Crystal record: Mn3Ni3SbP2 (P-6)

This crystal was built from Mn3Ni3AsP2 (P-6; itself made from MnNiP by substitution) by replacing As by Sb.

PBE: plane-wave DFT, gave the structure
SevenNet-l3i5: machine-learned potential, relaxed for itself
r2SCAN: meta-GGA DFT, at the PBE geometry

Computing times, on virtual CPUs of a shared Intel Xeon (Granite Rapids) server
Method | k-points | One run
PBE | 6×6×9 | 2.1 min on 2 CPUs
r2SCAN | 6×6×9 | 3.7 min on 2 CPUs
SevenNet-l3i5 | n/a | under 1 s on 1 CPU
One run is the wall time to compute the 9-atom cell from scratch, at fixed geometry with those k-points, plus any analysis of its bands, orbitals and charges, which differs between methods.

The density of states is a broadened average over interpolated bands, and can be 20% or more from the value at the Fermi level itself. The formation energy's elemental references include antiferromagnetic fcc Mn and orthorhombic P. Bulk Mn3Ni3SbP2 was computed with parallel spins. At its relaxed geometry under PBE, the lower of two antiparallel starts ends within 15 meV per magnetic atom, so the true order is left open.

The crystal is hexagonal (P-6). Its primitive cell in POSCAR format:
Mn3Ni3SbP2
1.0
6.1238 0 0
-3.0619 5.3033 0
0 0 3.5304
P Mn Ni Sb
2 3 3 1
Direct
0.6667 0.3333 0
0.3333 0.6667 0.5
0.2936 0.378 0
0.622 0.9156 0
0.0844 0.7064 0
0.9207 0.3517 0.5
0.6483 0.5691 0.5
0.4309 0.0793 0.5
0 0 0.5

At 0 K, SevenNet-l3i5 finds no imaginary vibration in a supercell of 72 atoms.

Property | PBE | SevenNet-l3i5 | r2SCAN
Formation energy (eV/atom) | −0.348 | −0.406 | n/a
Spin moment per atom (μB) | 0.81 | n/a | 1.16
Volume per atom (Å³) | 12.74 | 12.57 | n/a
Bulk modulus (GPa) | n/a | 150 | n/a
Density of states at E_F (states/eV per atom) | 0.72 | n/a | 0.56

It has no band gap in PBE, and the states at the Fermi level are mainly Mn d and Ni d.